Relaxed structures: CoNiSi4

The amount of As in strained CoNiSi4 was varied, by putting it in place of one Si atom in cells of 24, 12 and 6 atoms. In each cell the atoms and the lattice normal to the strained plane relaxed.

As substituting for Si in CoNiSi4 (P4/mmm), under -1% of biaxial strain in the (001) plane, 6.25% As, relaxed in PBEsol (VASP):
24
Lattice="7.4656 0 0 0 -7.4656 0 -3.7328 3.7328 -5.4637" pbc="T T T"
Co 0.008 -3.733 -5.46
Co 3.725 -3.733 -5.46
Co -3.722 0 -5.45
Co -0.01 0 -5.45
Si -1.866 -3.733 -4.173
Si 1.866 -3.733 -4.121
Si 0.005 -1.869 -4.121
Si 3.728 -1.869 -4.121
Si -1.866 0 -4.132
Si 1.866 0 -4.069
Si 0.005 1.869 -4.121
Si 3.728 1.869 -4.121
Ni -1.866 -1.841 -2.754
Ni -1.866 1.841 -2.754
Ni 1.866 -5.588 -2.731
Ni 1.866 -1.877 -2.731
As 5.599 -3.733 -1.355
Si 0.032 -5.63 -1.337
Si 3.701 -5.63 -1.337
Si 1.866 -3.733 -1.336
Si 0.032 -1.835 -1.337
Si 3.701 -1.835 -1.337
Si 1.866 0 -1.343
Si 5.599 0 -1.34

As substituting for Si in CoNiSi4 (P4/mmm), under -1% of biaxial strain in the (001) plane, 12.5% As, relaxed in PBEsol (VASP):
12
Lattice="-3.7328 3.7328 0 -3.7328 -3.7328 0 -3.7328 0 5.5197" pbc="T T T"
Co -7.46 0 0.018
Co -3.738 0 0.018
Si -5.599 0 1.302
Si -3.733 -1.866 1.359
Si -1.866 0 1.401
Si -3.733 1.866 1.359
Ni -5.599 -1.88 2.739
Ni -5.599 1.88 2.739
Si -7.466 -1.866 4.171
Si -9.332 0 4.165
As -5.599 0 4.154
Si -7.466 1.866 4.171

As substituting for Si in CoNiSi4 (P4/mmm), under -1% of biaxial strain in the (001) plane, 25% As, relaxed in PBEsol (VASP):
6
Lattice="3.7328 0 0 0 3.7328 0 0 0 5.6716" pbc="T T T"
Co 0 0 0.044
Si 1.866 0 1.384
Si 0 1.866 1.397
Ni 1.866 1.866 2.786
As 1.866 0 4.271
Si 0 1.866 4.297
